Relaxed structures from a DFT study of interstitial K in HfSiO4 (I41/amd)

They can include metastable forms and reference structures, such as a clean host or a free molecule. Learned potentials proposed many of the starting structures, and made any amorphous part.

A periodic cell (Hf16KO64Si16, charge +1), relaxed in r2SCAN:
97
Lattice="6.5812 -6.5812 5.9708 6.5812 6.5812 5.9708 -6.5812 -6.5812 5.9708" pbc="T T T"
K 1.607 0.037 2.224
O -1.224 -1.688 2.632
O 1.18 -2.095 2.694
Si -0.03 -1.779 3.737
Hf 3.404 1.733 3.766
O 3.378 -2.866 4.144
O 3.252 -0.431 4.082
O 0.073 -0.436 4.672
O -0.098 -2.892 4.893
Hf 0.013 -4.951 5.221
Si 3.287 -1.627 5.206
O 2.063 -4.922 5.634
O 4.471 -4.914 5.597
O -2.047 -4.841 5.553
O 2.089 1.644 5.587
O 4.504 1.641 5.636
O -4.503 -5.012 5.777
O 2.064 -1.663 6.276
O 4.5 -1.576 6.284
Si -3.157 -4.905 6.71
Si 3.281 -4.926 6.712
Hf -0.003 -1.653 6.723
Hf 6.576 -1.598 6.695
Si 3.271 1.643 6.711
Hf 6.49 4.818 6.677
O 0 -6.155 7.135
O 6.456 -3.61 7.069
O 6.598 0.425 7.12
O 6.529 2.812 7.072
O 6.276 -6.009 7.152
O -0.001 -3.717 7.162
O -2.84 -6.113 7.756
O 3.281 -6.146 7.788
O -3.249 -3.709 7.813
O 3.287 -3.707 7.787
O 3.266 0.43 7.792
O 3.269 2.863 7.783
Hf -3.119 -8.403 8.209
Hf 3.283 -8.218 8.215
Si 0.008 -4.941 8.214
Si 6.366 -4.722 8.209
Hf 3.285 -1.643 8.208
Si 6.585 1.634 8.202
O -1.156 -8.282 8.616
O 1.244 -8.211 8.61
O -1.221 -1.625 8.634
O 1.214 -1.624 8.624
O 5.349 -1.642 8.63
O 7.789 -1.637 8.629
O 1.218 -4.955 9.295
O -1.168 -4.885 9.346
O 5.255 -4.811 9.35
O 7.657 -4.642 9.263
O 5.36 1.643 9.253
O 7.798 1.645 9.281
Si 0.055 -8.243 9.701
Hf 3.242 -4.932 9.724
Si 0.001 -1.627 9.704
Si 6.569 -1.637 9.704
Hf 3.297 1.646 9.693
Hf 9.876 1.626 9.714
O 3.267 -9.446 10.115
O 3.291 -7.011 10.113
O 3.222 -2.857 10.13
O 9.884 -2.84 10.119
O 3.304 -0.421 10.141
O 9.861 -0.421 10.121
O 0.043 -9.452 10.764
O 0.005 -7.012 10.759
O 0 -2.861 10.779
O 6.559 -2.829 10.817
O 0 -0.446 10.83
O 6.565 -0.42 10.783
Hf -0.025 -11.511 11.206
Si 3.29 -8.227 11.194
Hf 0.018 -4.955 11.195
Hf 6.573 -4.913 11.181
Si 3.27 -1.645 11.209
Si 9.85 -1.627 11.193
O 4.515 -4.982 11.625
O 2.074 -4.943 11.628
O 2.072 -8.228 12.273
O 4.508 -8.204 12.272
O 4.509 -1.732 12.272
O 11.064 -1.661 12.267
O 2.074 -1.615 12.331
O 8.646 -1.636 12.268
Si 3.304 -4.994 12.686
Hf 6.599 -1.652 12.671
O 6.609 -6.16 13.071
O 6.614 -3.733 13.106
O 3.272 -6.182 13.777
O 3.345 -3.782 13.771
Hf 3.279 -8.219 14.172
Si 6.603 -4.959 14.179
O 5.377 -4.971 15.253
O 7.804 -4.964 15.287

A periodic cell (Hf16KO64Si16, charge -1), relaxed in r2SCAN:
97
Lattice="6.5812 -6.5812 5.9708 6.5812 6.5812 5.9708 -6.5812 -6.5812 5.9708" pbc="T T T"
O 1.193 -1.621 2.604
O -1.242 -1.758 2.68
Si 0.008 -1.664 3.716
Hf 3.317 1.631 3.713
O 3.278 -0.438 4.135
O 3.24 -2.874 4.163
O 0.058 -2.871 4.808
O -0.027 -0.439 4.794
Hf 0.041 -4.95 5.208
Si 3.274 -1.649 5.222
O 2.056 -4.969 5.649
O 4.453 -4.882 5.582
O -1.98 -4.841 5.583
O -4.371 -4.566 5.626
O 2.057 1.613 5.619
O 4.485 1.606 5.647
O 2.065 -1.634 6.315
O 4.494 -1.644 6.299
K -4.88 -6.522 6.734
Si 3.288 -4.947 6.706
Si -3.11 -4.764 6.72
Hf -0.005 -1.656 6.723
Hf 6.584 -1.674 6.708
Si 3.262 1.613 6.72
Hf 6.442 4.79 6.722
O 0.002 -6.152 7.142
O -0.01 -3.717 7.148
O 6.536 -3.735 7.142
O 6.582 0.36 7.134
O 6.544 2.756 7.128
O 6.087 -6.166 7.214
O 3.28 -6.154 7.8
O -2.905 -6.026 7.811
O 3.283 -3.727 7.77
O 3.266 0.407 7.819
O 3.251 2.834 7.793
O -3.191 -3.633 7.856
Hf -3.238 -8.268 8.209
Hf 3.284 -8.238 8.207
Si 6.435 -4.95 8.221
Si -0.001 -4.937 8.222
Hf 3.28 -1.665 8.205
Si 6.567 1.565 8.214
O -1.169 -8.238 8.622
O 1.241 -8.218 8.637
O 1.212 -1.673 8.648
O 7.783 -1.665 8.625
O -1.22 -1.592 8.638
O 5.347 -1.642 8.633
O 7.786 -5.042 9.157
O -1.177 -4.908 9.347
O 1.228 -4.933 9.287
O 5.352 1.586 9.278
O 7.79 1.601 9.284
O 5.33 -4.852 9.387
Si 0.024 -8.207 9.706
Hf 3.269 -4.962 9.708
Si 6.568 -1.665 9.706
Si -0.01 -1.64 9.729
Hf 9.877 1.645 9.707
Hf 3.283 1.669 9.723
O 3.369 -2.899 10.03
O 3.319 -9.408 10.066
O 3.302 -7.004 10.126
O 9.814 -2.881 10.131
O 9.838 -0.443 10.129
O 3.196 -0.445 10.249
O -0.003 -9.401 10.789
O 0.011 -6.989 10.776
O -0.099 -2.891 10.764
O 6.596 -2.884 10.781
O 0.037 -0.455 10.842
O 6.564 -0.449 10.786
Hf -0.033 -11.468 11.202
Si 3.295 -8.232 11.191
Hf -0.005 -4.945 11.206
Hf 6.566 -4.95 11.206
Si 3.283 -1.789 11.192
Si 9.798 -1.666 11.197
O 2.077 -4.951 11.613
O 4.506 -4.949 11.645
O 2.074 -2.128 12.211
O 2.079 -8.23 12.27
O 4.516 -8.244 12.264
O 4.502 -1.697 12.267
O 10.988 -1.695 12.284
O 8.594 -1.645 12.277
Si 3.284 -4.947 12.706
Hf 6.562 -1.648 12.705
O 6.598 -6.167 13.095
O 6.588 -3.738 13.112
O 3.262 -6.177 13.763
O 3.348 -3.782 13.829
Hf 3.282 -8.194 14.203
Si 6.583 -4.959 14.187
O 5.358 -4.994 15.246
O 7.792 -4.955 15.276

A periodic cell (Hf16KO64Si16, atomic moments summing to 0.9 μB), relaxed in r2SCAN:
97
Lattice="6.5812 -6.5812 5.9708 6.5812 6.5812 5.9708 -6.5812 -6.5812 5.9708" pbc="T T T"
O 1.194 -1.63 2.598
O -1.24 -1.753 2.67
Si 0.006 -1.663 3.717
Hf 3.312 1.641 3.719
O 3.276 -0.443 4.114
O 3.258 -2.87 4.156
O 0.059 -2.871 4.804
O -0.025 -0.437 4.79
Hf 0.046 -4.948 5.203
Si 3.277 -1.64 5.22
O 2.062 -4.968 5.641
O 4.45 -4.888 5.583
O -1.966 -4.827 5.58
O 2.058 1.61 5.616
O 4.486 1.6 5.646
O -4.356 -4.61 5.653
O 2.067 -1.631 6.309
O 4.497 -1.638 6.295
K -4.894 -6.537 6.731
Si 3.281 -4.95 6.711
Si -3.082 -4.735 6.72
Hf -0.005 -1.654 6.72
Hf 6.584 -1.664 6.714
Si 3.262 1.612 6.72
Hf 6.42 4.768 6.723
O 0.003 -6.154 7.14
O -0.005 -3.717 7.147
O 6.54 -3.73 7.13
O 6.59 0.368 7.129
O 6.535 2.764 7.125
O 6.101 -6.143 7.196
O 3.279 -6.159 7.798
O -2.952 -6.009 7.786
O 3.283 -3.727 7.768
O 3.262 0.408 7.823
O 3.249 2.835 7.793
O -3.178 -3.619 7.861
Hf -3.23 -8.315 8.227
Hf 3.273 -8.24 8.219
Si 0.001 -4.938 8.22
Si 6.438 -4.933 8.223
Hf 3.283 -1.666 8.205
Si 6.567 1.568 8.212
O -1.188 -8.243 8.626
O 1.227 -8.225 8.634
O 7.786 -1.664 8.627
O -1.22 -1.592 8.64
O 5.351 -1.641 8.628
O 1.214 -1.673 8.651
O 7.786 -5.031 9.157
O -1.184 -4.92 9.338
O 1.223 -4.935 9.291
O 5.354 1.584 9.274
O 7.793 1.612 9.278
O 5.33 -4.851 9.383
Si 0.015 -8.217 9.706
Hf 3.269 -4.963 9.709
Si 6.569 -1.663 9.706
Si -0.01 -1.644 9.726
Hf 9.867 1.636 9.704
Hf 3.292 1.664 9.721
O 3.374 -2.9 10.031
O 3.311 -9.416 10.075
O 3.299 -7.008 10.122
O 9.816 -2.878 10.136
O 9.846 -0.44 10.135
O 3.205 -0.444 10.253
O -0.01 -9.42 10.786
O 0.005 -7.005 10.777
O -0.099 -2.89 10.772
O 6.594 -2.88 10.785
O 0.024 -0.456 10.847
O 6.567 -0.446 10.785
Hf -0.08 -11.462 11.185
Si 3.294 -8.23 11.193
Hf -0.007 -4.959 11.196
Hf 6.565 -4.949 11.207
Si 3.298 -1.789 11.19
Si 9.8 -1.666 11.2
O 2.072 -4.952 11.615
O 4.506 -4.948 11.647
O 2.09 -2.119 12.22
O 2.077 -8.229 12.271
O 4.516 -8.239 12.266
O 4.504 -1.694 12.28
O 10.996 -1.7 12.288
O 8.602 -1.64 12.284
Si 3.282 -4.952 12.702
Hf 6.568 -1.65 12.698
O 6.601 -6.165 13.103
O 6.595 -3.735 13.117
O 3.264 -6.172 13.771
O 3.342 -3.782 13.827
Hf 3.283 -8.186 14.205
Si 6.592 -4.956 14.192
O 5.362 -4.976 15.257
O 7.789 -4.957 15.299

A periodic cell (Hf16KO64Si16, charge +1), relaxed in r2SCAN:
97
Lattice="6.5812 -6.5812 5.9708 6.5812 6.5812 5.9708 -6.5812 -6.5812 5.9708" pbc="T T T"
O 1.163 -1.694 2.642
O -1.236 -1.62 2.642
Si -0.046 -1.652 3.732
Hf 3.169 1.75 3.768
O 3.211 -2.865 4.148
O 3.285 -0.427 4.107
O -0.035 -2.865 4.789
O 0.008 -0.425 4.793
Hf 0.027 -4.924 5.231
Si 3.289 -1.629 5.215
O -4.52 -4.862 5.57
O 2.113 -4.922 5.608
O 4.526 -4.914 5.638
O 4.501 1.645 5.581
O 2.084 1.657 5.637
O -2.065 -4.98 5.754
O 4.523 -1.658 6.273
O 2.087 -1.59 6.304
Si -3.389 -4.908 6.713
Si 3.309 -4.92 6.717
Hf 6.59 -1.652 6.728
Hf 0.013 -1.589 6.698
Si 3.319 1.648 6.71
Hf 6.571 4.938 6.705
O 6.596 -6.15 7.139
O 0.151 -3.606 7.057
O 6.565 0.427 7.095
O 6.558 2.853 7.133
O 0.241 -6.016 7.155
O 6.581 -3.712 7.169
O -3.666 -6.117 7.766
O 3.308 -6.14 7.792
O -3.331 -3.704 7.812
O 3.305 -3.701 7.795
O 3.32 0.436 7.791
O 3.327 2.869 7.781
Hf -3.46 -8.389 8.207
Hf 3.308 -8.211 8.214
Si 6.574 -4.936 8.217
Si 0.209 -4.712 8.2
Hf 3.303 -1.635 8.215
Si 6.571 1.626 8.206
K -1.566 -6.574 8.408
O 1.244 -8.258 8.605
O -1.2 -1.638 8.63
O 1.242 -1.638 8.639
O 5.376 -1.616 8.623
O 7.809 -1.621 8.635
O -1.145 -8.724 8.67
O 5.37 -4.954 9.301
O 7.756 -4.88 9.342
O 1.328 -4.823 9.335
O -1.065 -4.577 9.264
O 5.368 1.621 9.31
O 7.796 1.614 9.281
Si 0.061 -8.382 9.713
Hf 3.348 -4.926 9.725
Si 0.019 -1.634 9.707
Si 6.587 -1.622 9.706
Hf 9.88 1.631 9.717
Hf 3.294 1.655 9.698
O 3.315 -9.438 10.117
O 3.302 -7.003 10.117
O 3.377 -2.847 10.147
O 9.858 -2.829 10.121
O 3.295 -0.412 10.143
O 9.896 -0.414 10.118
O -0.07 -7.023 10.632
O 6.577 -2.852 10.783
O 0.041 -2.821 10.826
O 0.017 -0.418 10.787
O 6.587 -0.438 10.827
O 0.132 -9.476 10.88
Hf -0.001 -11.534 11.2
Si 3.299 -8.219 11.196
Hf 0.019 -4.903 11.182
Hf 6.572 -4.946 11.202
Si 3.328 -1.628 11.221
Si 9.895 -1.615 11.196
O 2.075 -4.972 11.62
O 4.515 -4.936 11.633
O 2.081 -8.19 12.276
O 4.517 -8.225 12.275
O 2.082 -1.716 12.276
O 8.682 -1.643 12.268
O 11.103 -1.632 12.267
O 4.515 -1.575 12.359
Si 3.283 -4.985 12.687
Hf 6.67 -1.747 12.655
O 6.65 -3.764 13.041
O 6.575 -6.148 13.098
O 3.315 -6.174 13.778
O 3.241 -3.771 13.768
Hf 3.309 -8.211 14.172
Si 6.588 -4.936 14.178
O 7.812 -4.927 15.234
O 5.373 -4.936 15.257

A periodic cell (Hf16KO64Si16, charge +1), relaxed in r2SCAN:
97
Lattice="6.5812 -6.5812 5.9708 6.5812 6.5812 5.9708 -6.5812 -6.5812 5.9708" pbc="T T T"
O 1.209 -1.772 2.661
O -1.225 -1.725 2.668
Si -0.001 -1.682 3.749
Hf 3.342 1.675 3.745
O 3.26 -0.438 4.085
O 3.32 -2.86 4.16
O -0.015 -0.426 4.785
O 0.021 -2.866 4.85
Hf 0.049 -4.933 5.222
Si 3.285 -1.618 5.224
O 4.464 -4.872 5.591
O -1.972 -4.776 5.559
O 2.077 1.629 5.613
O 2.075 -4.943 5.65
O -4.394 -4.836 5.701
O 4.498 1.62 5.653
O 2.073 -1.628 6.306
O 4.509 -1.597 6.294
Si 3.292 -4.932 6.728
Si -3.068 -4.773 6.711
Hf 0.005 -1.641 6.738
Hf 6.59 -1.623 6.726
Si 3.27 1.634 6.727
Hf 6.434 4.769 6.716
O 6.548 -3.67 7.127
O 6.607 0.41 7.132
O 6.539 2.804 7.122
O 0.009 -6.144 7.152
O 6.064 -6.04 7.188
O 0.001 -3.704 7.168
K -4.945 -6.467 7.296
O 3.282 -6.147 7.809
O -2.838 -6.012 7.782
O 3.298 -3.709 7.788
O -3.227 -3.638 7.839
O 3.264 0.429 7.823
O 3.262 2.857 7.8
Hf 3.277 -8.224 8.239
Si 0.006 -4.927 8.232
Si 6.379 -4.827 8.247
Hf 3.296 -1.644 8.22
Si 6.579 1.603 8.222
Hf -3.164 -8.374 8.256
O -1.177 -8.264 8.644
O 1.235 -8.209 8.637
O 5.367 -1.638 8.637
O 7.803 -1.631 8.642
O -1.203 -1.571 8.674
O 1.23 -1.643 8.665
O 7.73 -4.956 9.203
O 1.222 -4.932 9.311
O 5.362 1.613 9.271
O 7.802 1.65 9.289
O -1.174 -4.882 9.36
O 5.293 -4.779 9.411
Si 0.038 -8.222 9.72
Hf 3.256 -4.936 9.733
Si 0.02 -1.613 9.746
Si 6.585 -1.641 9.718
Hf 9.868 1.629 9.73
Hf 3.299 1.656 9.716
O 3.281 -9.422 10.115
O 3.31 -7 10.133
O 3.321 -2.873 10.089
O 9.847 -2.862 10.138
O 3.289 -0.428 10.2
O 9.869 -0.425 10.152
O 0.019 -9.433 10.792
O 0.01 -7.003 10.782
O -0.052 -2.859 10.805
O 6.613 -2.854 10.804
O 6.574 -0.425 10.798
O 0.073 -0.432 10.892
Hf -0.074 -11.463 11.194
Si 3.3 -8.218 11.212
Hf 0.002 -4.953 11.198
Hf 6.578 -4.933 11.215
Si 3.308 -1.711 11.208
Si 9.83 -1.652 11.209
O 2.075 -4.925 11.638
O 4.515 -4.958 11.665
O 2.08 -8.21 12.286
O 4.517 -8.222 12.294
O 2.097 -1.896 12.279
O 4.522 -1.705 12.3
O 11.043 -1.692 12.289
O 8.638 -1.629 12.295
Si 3.293 -4.964 12.711
Hf 6.598 -1.64 12.695
O 6.615 -6.151 13.113
O 6.608 -3.72 13.127
O 3.268 -6.162 13.798
O 3.338 -3.772 13.823
Hf 3.297 -8.189 14.212
Si 6.605 -4.942 14.2
O 5.376 -4.956 15.277
O 7.793 -4.942 15.317

A periodic cell (Hf16KO64Si16, charge +1), relaxed in r2SCAN:
97
Lattice="6.5812 -6.5812 5.9708 6.5812 6.5812 5.9708 -6.5812 -6.5812 5.9708" pbc="T T T"
O -1.219 -1.63 2.656
O 1.205 -1.641 2.655
Si -0.01 -1.612 3.726
Hf 3.273 1.659 3.716
O 3.309 -2.852 4.141
O 3.299 -0.436 4.097
O 0.029 -2.826 4.801
O -0.008 -0.411 4.804
Hf 0.132 -4.826 5.181
Si 3.299 -1.62 5.217
O 4.517 -4.951 5.622
O 2.129 -4.884 5.58
O -4.601 -4.825 5.586
O 2.088 1.618 5.642
O 4.517 1.622 5.61
O -2.208 -4.575 5.664
O 2.078 -1.619 6.288
O 4.51 -1.614 6.301
K -1.717 -6.574 6.513
Si 3.311 -4.934 6.704
Si -3.485 -4.706 6.725
Hf -0.005 -1.631 6.719
Hf 6.584 -1.635 6.71
Si 3.315 1.627 6.714
Hf 6.578 4.953 6.715
O 6.576 -6.138 7.132
O 0.056 -3.706 7.11
O 6.585 -3.699 7.127
O 6.564 0.437 7.131
O 6.559 2.872 7.141
O 0.38 -6.119 7.156
O 3.289 -6.149 7.782
O -3.52 -6.009 7.769
O 3.302 -3.712 7.754
O 3.321 0.43 7.827
O 3.327 2.853 7.788
O -3.431 -3.598 7.866
Hf -3.364 -8.327 8.242
Hf 3.318 -8.226 8.224
Si 0.109 -4.908 8.211
Si 6.577 -4.918 8.206
Hf 3.294 -1.649 8.198
Si 6.567 1.65 8.212
O -1.211 -8.153 8.536
O 1.223 -8.296 8.616
O 5.361 -1.661 8.648
O -1.211 -1.641 8.619
O 1.222 -1.607 8.617
O 7.802 -1.582 8.621
O -1.213 -4.977 9.17
O 5.358 -4.909 9.282
O 7.771 -4.919 9.317
O 5.384 1.646 9.34
O 7.803 1.658 9.283
O 1.242 -4.865 9.353
Si -0.023 -8.208 9.672
Hf 3.304 -4.953 9.694
Si 0.006 -1.637 9.698
Si 6.597 -1.628 9.705
Hf 9.894 1.637 9.692
Hf 3.284 1.681 9.715
O 3.17 -2.898 10.013
O 3.264 -9.403 10.068
O 3.285 -6.997 10.106
O 9.919 -2.862 10.135
O 9.881 -0.424 10.131
O 3.377 -0.444 10.258
O -0.074 -9.427 10.746
O 0.009 -6.993 10.752
O -0.01 -2.854 10.778
O 6.68 -2.86 10.775
O 0.003 -0.422 10.779
O 6.599 -0.427 10.816
Hf -0.037 -11.505 11.171
Si 3.286 -8.213 11.185
Hf 0.012 -4.924 11.197
Hf 6.586 -4.947 11.176
Si 3.243 -1.803 11.178
Si 9.933 -1.651 11.193
O 2.073 -4.924 11.634
O 4.511 -4.937 11.607
O 4.45 -2.145 12.222
O 2.062 -8.217 12.252
O 4.504 -8.215 12.263
O 2.063 -1.675 12.291
O 8.724 -1.69 12.283
O 11.122 -1.62 12.283
Si 3.298 -4.935 12.688
Hf 6.763 -1.806 12.687
O 6.572 -6.172 13.086
O 6.638 -3.768 13.094
O 3.31 -6.148 13.768
O 3.24 -3.763 13.825
Hf 3.292 -8.169 14.193
Si 6.601 -4.982 14.175
O 7.811 -4.969 15.241
O 5.372 -4.94 15.234

A periodic cell (Hf16KO64Si16, charge +1), relaxed in r2SCAN:
97
Lattice="6.5812 -6.5812 5.9708 6.5812 6.5812 5.9708 -6.5812 -6.5812 5.9708" pbc="T T T"
O -1.279 -1.617 2.64
O 1.091 -1.142 2.7
Si -0.129 -1.438 3.762
Hf 3.275 1.656 3.751
O 3.427 -2.855 4.156
O 3.359 -0.423 4.151
O -0.003 -2.783 4.734
O -0.172 -0.351 4.923
Hf -0.045 -4.999 5.236
Si 3.326 -1.642 5.237
O 4.495 -4.971 5.643
O 2.073 -4.903 5.565
O 2.056 1.624 5.647
O 4.48 1.657 5.632
O -4.521 -4.936 5.667
O -2.086 -4.911 5.652
O 4.507 -1.664 6.34
O 2.064 -1.63 6.27
Si -3.295 -4.899 6.724
Si 3.252 -4.931 6.707
Hf 6.572 -1.7 6.71
Hf -0.014 -1.643 6.732
Si 3.272 1.635 6.726
Hf 6.524 5.003 6.711
O 6.408 0.327 7.04
O 0.012 -6.146 7.138
O 6.506 -6.113 7.08
O 0.005 -3.726 7.1
O 6.577 -3.725 7.135
O 6.499 2.753 7.195
O 3.231 -6.155 7.777
O -3.252 -6.115 7.8
O -3.316 -3.706 7.811
O 3.263 -3.72 7.789
O 3.278 0.421 7.81
O 3.262 2.856 7.8
Hf 3.256 -8.235 8.212
Hf -3.14 -8.087 8.2
Si 0 -4.92 8.214
Si 6.567 -4.939 8.214
Hf 3.275 -1.65 8.222
Si 6.416 1.42 8.195
O 1.223 -8.254 8.616
O -1.171 -8.187 8.605
O -1.227 -1.677 8.643
O 1.204 -1.679 8.627
O 7.781 -1.656 8.639
O 5.34 -1.648 8.654
K 8.099 3.29 8.856
O -1.223 -4.912 9.288
O 1.207 -4.914 9.307
O 5.342 -4.942 9.273
O 7.782 -4.933 9.294
O 7.647 1.169 9.267
O 5.279 1.592 9.322
Si 0.03 -8.228 9.706
Hf 3.28 -4.943 9.709
Si -0.004 -1.672 9.715
Si 6.563 -1.653 9.716
Hf 10.016 1.512 9.735
Hf 3.246 1.64 9.727
O 3.266 -9.448 10.127
O 3.276 -7.013 10.122
O 3.269 -2.875 10.144
O 9.847 -2.883 10.123
O 9.904 -0.473 10.13
O 3.216 -0.44 10.159
O -0.016 -9.452 10.773
O 0.022 -7.011 10.757
O -0.003 -2.862 10.831
O 6.571 -2.868 10.796
O 6.51 -0.477 10.849
O 0.009 -0.444 10.792
Hf 0.009 -11.518 11.217
Si 3.277 -8.23 11.204
Hf -0.016 -4.949 11.201
Hf 6.569 -4.9 11.217
Si 3.248 -1.665 11.227
Si 9.86 -1.687 11.207
O 4.507 -4.952 11.579
O 2.063 -4.941 11.681
O 4.489 -8.259 12.291
O 2.059 -8.222 12.282
O 8.639 -1.655 12.267
O 11.071 -1.669 12.279
O 4.493 -1.608 12.287
O 2.07 -1.713 12.375
Si 3.34 -4.953 12.694
Hf 6.588 -1.651 12.684
O 6.594 -6.161 13.147
O 6.563 -3.721 13.125
O 3.344 -6.17 13.783
O 3.503 -3.742 13.77
Hf 3.273 -8.246 14.175
Si 6.602 -4.942 14.195
O 5.409 -4.987 15.306
O 7.799 -4.919 15.283

A periodic cell (Hf16KO64Si16, charge -1), relaxed in r2SCAN:
97
Lattice="6.5812 -6.5812 5.9708 6.5812 6.5812 5.9708 -6.5812 -6.5812 5.9708" pbc="T T T"
O 1.215 -1.634 2.621
O -1.224 -1.649 2.659
Si 0.025 -1.65 3.708
Hf 3.248 1.657 3.71
O 3.295 -2.868 4.096
O 3.337 -0.407 4.13
O -0.006 -2.862 4.785
O 0.006 -0.422 4.776
Hf -0.024 -4.928 5.218
Si 3.331 -1.654 5.162
O -4.541 -5.007 5.608
O 2.05 -4.928 5.593
O 4.472 -4.888 5.612
O 2.065 1.628 5.636
O 4.48 1.648 5.623
O -2.102 -4.951 5.652
O 2.095 -1.647 6.206
O 4.535 -1.673 6.271
Si 3.257 -4.951 6.669
Si -3.339 -4.94 6.709
Hf -0.016 -1.612 6.689
Hf 6.614 -1.636 6.747
Si 3.282 1.638 6.707
Hf 6.524 4.95 6.733
O 0.136 -6.067 7.135
O -0.058 -3.679 7.113
O 6.58 -3.712 7.15
O 6.54 2.874 7.133
O 6.516 -6.141 7.167
O 6.532 0.437 7.151
O 3.276 -3.746 7.734
O 3.263 -6.159 7.769
O -3.319 -3.685 7.756
O 3.311 0.416 7.762
O 3.258 2.838 7.802
O -3.467 -6.072 7.856
Hf -3.2 -8.146 8.14
Hf 3.255 -1.667 8.093
Hf 3.295 -8.259 8.204
Si -0.046 -4.875 8.203
Si 6.534 -4.913 8.229
Si 6.553 1.659 8.212
O 1.142 -1.533 8.37
O -1.181 -1.601 8.633
O 7.84 -1.58 8.586
O 1.251 -8.198 8.683
O 5.376 -1.705 8.685
O -1.17 -8.311 8.804
O -1.281 -4.963 9.242
O 1.14 -4.945 9.3
O 7.748 -4.941 9.308
O 5.307 -4.849 9.304
O 5.339 1.649 9.295
O 7.785 1.679 9.262
Hf 3.178 -4.997 9.623
Si 6.672 -1.618 9.7
Hf 3.267 1.595 9.697
Hf 9.861 1.671 9.672
Si 0.064 -8.233 9.8
Si 0.102 -1.55 9.761
O 2.756 -2.886 9.853
O 3.232 -0.485 10.034
O 3.287 -9.474 10.127
O 3.267 -7.039 10.081
O 9.861 -2.848 10.114
O 9.871 -0.411 10.138
O 6.803 -2.859 10.745
Si 2.131 -1.541 10.685
O 0.033 -6.995 10.837
O -0.227 -2.893 10.759
O 6.607 -0.405 10.773
O 0.108 -9.451 10.854
Hf -0.058 -11.525 11.203
Si 3.284 -8.24 11.185
Hf 6.618 -4.966 11.186
Hf -0.053 -4.896 11.197
K 4.52 -2.74 11.202
Si 9.872 -1.636 11.204
O 4.462 -5.094 11.571
O 2.037 -4.939 11.598
O 2.083 -8.203 12.268
O 4.503 -8.203 12.257
O 2.098 -1.693 12.309
O 11.051 -1.691 12.327
O 8.676 -1.616 12.304
Si 3.258 -4.989 12.67
O 4.696 -1.123 12.678
Hf 6.614 -1.521 12.854
O 6.536 -6.093 13.051
O 6.524 -3.676 13.069
O 3.357 -3.705 13.663
O 3.252 -6.154 13.787
Hf 3.369 -8.22 14.189
Si 6.541 -4.895 14.155
O 7.766 -4.959 15.228
O 5.337 -4.864 15.237
O 6.177 -6.916 16.788
